Relaxed structures: WIr3

Films of WIr3 with (0001) faces were cut to different thicknesses. Each has the bulk's composition, and bare surfaces. The in-plane lattice was held at the bulk's, and all atoms relaxed.

The (0001) surface of WIr3 (P63/mmc), 11.0 Å film, relaxed in r2SCAN (VASP):
20
Lattice="5.5197 0 0 -2.7599 4.7802 0 0 0 21.7708" pbc="T T F"
Ir 0 1.649 6.517
Ir -1.332 3.956 6.517
Ir 1.332 3.956 6.517
W 2.76 1.593 6.587
W 0 3.187 8.622
Ir 1.36 0.785 8.682
Ir 4.159 0.785 8.682
Ir 2.76 3.209 8.682
Ir 0 1.594 10.885
W 2.76 1.593 10.885
Ir -1.379 3.983 10.885
Ir 1.379 3.983 10.885
Ir 1.36 0.785 13.088
Ir 4.159 0.785 13.088
W 0 3.187 13.149
Ir 2.76 3.209 13.088
W 2.76 1.593 15.184
Ir 0 1.649 15.254
Ir -1.332 3.956 15.254
Ir 1.332 3.956 15.254

The (0001) surface of WIr3 (P63/mmc), 11.0 Å film, relaxed in PBEsol (VASP):
20
Lattice="5.4943 0 0 -2.7472 4.7582 0 0 0 21.7708" pbc="T T F"
Ir 0 1.638 6.536
Ir -1.329 3.939 6.536
Ir 1.329 3.939 6.536
W 2.747 1.586 6.593
W 0 3.172 8.638
Ir 1.355 0.782 8.692
Ir 4.139 0.782 8.692
Ir 2.747 3.194 8.692
Ir 0 1.586 10.885
W 2.747 1.586 10.885
Ir -1.374 3.965 10.885
Ir 1.374 3.965 10.885
Ir 1.355 0.782 13.078
Ir 4.139 0.782 13.078
W 0 3.172 13.133
Ir 2.747 3.194 13.078
Ir 0 1.638 15.234
W 2.747 1.586 15.177
Ir -1.329 3.939 15.234
Ir 1.329 3.939 15.234
